Relaxed structures: K2GeF6

One point defect at a time was put into K2GeF6: F vacancy; K vacancy; F interstitial. The perfect cell has 27 atoms. Its lattice was held, and the atoms relaxed.

K2GeF6 (P-3), relaxed in r2SCAN (VASP):
{"group": "P-3", "cell": {"a": 5.609, "c": 4.592}, "sites": [["F", "6g", 0.1544, 0.8453, 0.2209], ["Ge", "1a", 0, 0, 0], ["K", "2d", "1/3", "2/3", 0.6996]]}

K2GeF6 (P-3), relaxed in PBEsol (GPAW):
{"group": "P-3", "cell": {"a": 5.627, "c": 4.653}, "sites": [["F", "6g", 0.1549, 0.8449, 0.2196], ["Ge", "1a", 0, 0, 0], ["K", "2d", "1/3", "2/3", 0.7057]]}

A neutral F vacancy in K2GeF6 (P-3), 27-atom cell, spin-polarized, relaxed in r2SCAN (VASP):
26
Lattice="4.5923 2.8045 -4.8576 4.5923 2.8045 4.8576 4.5923 -5.6091 0" pbc="T T T"
F 5.52 1.45 -3.991
K 7.806 0.069 -3.261
K 6.05 2.804 -1.629
K 5.846 -2.844 -1.525
F 5.666 -0.01 -1.486
F 10.264 0 -1.483
F 8.165 4.22 -0.87
F 3.594 -1.273 -0.796
F 8.245 -1.334 -0.788
F 3.617 1.329 -0.849
F 8.23 1.28 -0.757
Ge 4.596 0.032 -0.031
Ge 9.238 -0.028 -0.005
Ge 13.671 -0.008 0.033
F 5.592 1.333 0.742
F 5.578 -1.266 0.771
F 10.259 -1.311 0.775
F 10.25 1.253 0.795
F 5.502 -4.257 0.873
F 3.528 0.046 1.424
F 8.181 -0.032 1.463
K 7.788 -2.796 1.622
K 7.819 2.73 1.59
K 5.938 0.032 3.262
F 5.619 2.815 3.47
F 8.137 -1.43 4.007

A neutral F vacancy in K2GeF6 (P-3), 27-atom cell, spin-polarized, relaxed in PBEsol (GPAW):
26
Lattice="4.6528 2.8137 -4.8735 4.6528 2.8137 4.8735 4.6528 -5.6274 0" pbc="T T T"
F 5.565 1.453 -3.981
K 7.923 0.08 -3.267
K 6.118 2.822 -1.634
K 5.869 -2.86 -1.523
F 5.746 -0.019 -1.491
F 10.412 0.003 -1.489
F 3.678 1.335 -0.871
F 8.273 4.222 -0.881
F 3.648 -1.281 -0.805
F 8.382 -1.346 -0.793
F 8.357 1.283 -0.762
Ge 4.658 0.036 -0.037
Ge 9.375 -0.031 -0.003
Ge 13.85 -0.008 0.019
F 5.658 1.344 0.743
F 5.637 -1.27 0.784
F 10.407 -1.315 0.787
F 10.384 1.263 0.804
F 5.538 -4.263 0.894
F 3.57 0.056 1.421
F 8.305 -0.039 1.47
K 7.902 -2.804 1.626
K 7.953 2.728 1.588
K 5.99 0.029 3.279
F 5.694 2.825 3.473
F 8.237 -1.43 4.013

A neutral K vacancy in K2GeF6 (P-3), 27-atom cell, spin-polarized, relaxed in r2SCAN (VASP):
{"group": "R3", "cell": {"a": 9.715, "c": 13.777}, "sites": [["F", "9b", 0.0002, 0.8243, 0.7397], ["F", "9b", 0.0014, 0.516, 0.5928], ["F", "9b", 0.0032, 0.5141, 0.2583], ["F", "9b", 0.0057, 0.8208, 0.4094], ["F", "9b", 0.1516, 0.6694, 0.7382], ["F", "9b", 0.1615, 0.821, 0.2593], ["Ge", "9b", 0.0055, 0.6714, 0.3318], ["K", "3a", 0, 0, 0.5629], ["K", "3a", 0, 0, 0.8993], ["K", "9b", 0.0025, 0.3217, 0.1048]]}

A neutral K vacancy in K2GeF6 (P-3), 27-atom cell, spin-polarized, relaxed in PBEsol (GPAW):
{"group": "R3", "cell": {"a": 9.747, "c": 13.958}, "sites": [["F", "9b", 0.0009, 0.8255, 0.7395], ["F", "9b", 0.0023, 0.517, 0.593], ["F", "9b", 0.0044, 0.5136, 0.2586], ["F", "9b", 0.0061, 0.8207, 0.4086], ["F", "9b", 0.1529, 0.6708, 0.7374], ["F", "9b", 0.1629, 0.8207, 0.2598], ["Ge", "9b", 0.0058, 0.6706, 0.3318], ["K", "3a", 0, 0, 0.5632], ["K", "3a", 0, 0, 0.9008], ["K", "9b", 0.0036, 0.3196, 0.1052]]}

A neutral F interstitial in K2GeF6 (P-3), 27-atom cell, spin-polarized, relaxed in r2SCAN (VASP):
28
Lattice="4.5923 2.8045 -4.8576 4.5923 2.8045 4.8576 4.5923 -5.6091 0" pbc="T T T"
F 5.452 1.194 -4.307
F 8.205 -2.873 -3.445
K 7.654 0.038 -3.269
K 5.999 -2.779 -1.781
F 5.519 0.17 -1.666
K 5.957 2.878 -1.697
F 10.242 0.039 -1.529
F 3.43 1.32 -0.85
F 8.01 4.29 -0.877
F 3.682 -1.28 -0.751
F 8.206 -1.274 -0.825
F 8.18 1.315 -0.789
Ge 9.21 0.023 -0.054
Ge 4.579 0.15 -0.117
F 5.499 1.567 0.545
F 5.897 -0.851 0.618
F 5.861 -4.812 0.684
F 5.493 -2.829 0.708
F 10.206 -1.282 0.711
F 10.25 1.299 0.695
F 3.698 0.026 1.455
F 8.225 0.044 1.472
K 7.932 -2.756 1.566
K 7.752 2.77 1.551
K 6.054 -0.081 3.153
F 5.562 2.594 3.22
F 8.319 -1.53 4.079
Ge 4.57 2.628 4.74

A neutral F interstitial in K2GeF6 (P-3), 27-atom cell, spin-polarized, relaxed in PBEsol (GPAW):
28
Lattice="4.6528 2.8137 -4.8735 4.6528 2.8137 4.8735 4.6528 -5.6274 0" pbc="T T T"
F 5.513 1.184 -4.325
F 8.321 -2.88 -3.459
K 7.803 0.045 -3.29
K 6.054 -2.784 -1.766
F 5.603 0.18 -1.679
K 5.998 2.914 -1.698
F 10.38 0.041 -1.511
F 3.482 1.328 -0.878
F 8.1 4.291 -0.879
F 3.748 -1.286 -0.768
F 8.323 -1.271 -0.82
F 8.309 1.336 -0.786
Ge 4.642 0.156 -0.132
Ge 9.274 5.437 -0.128
Ge 9.331 0.031 -0.036
F 5.568 1.583 0.531
F 5.966 -0.853 0.628
F 5.94 -4.843 0.676
F 5.602 -2.851 0.72
F 10.321 -1.287 0.745
F 10.381 1.307 0.728
F 3.748 0.041 1.445
F 8.319 0.056 1.486
K 8.051 -2.767 1.558
K 7.86 2.781 1.554
K 6.099 -0.101 3.168
F 5.619 2.568 3.218
F 8.441 -1.541 4.074
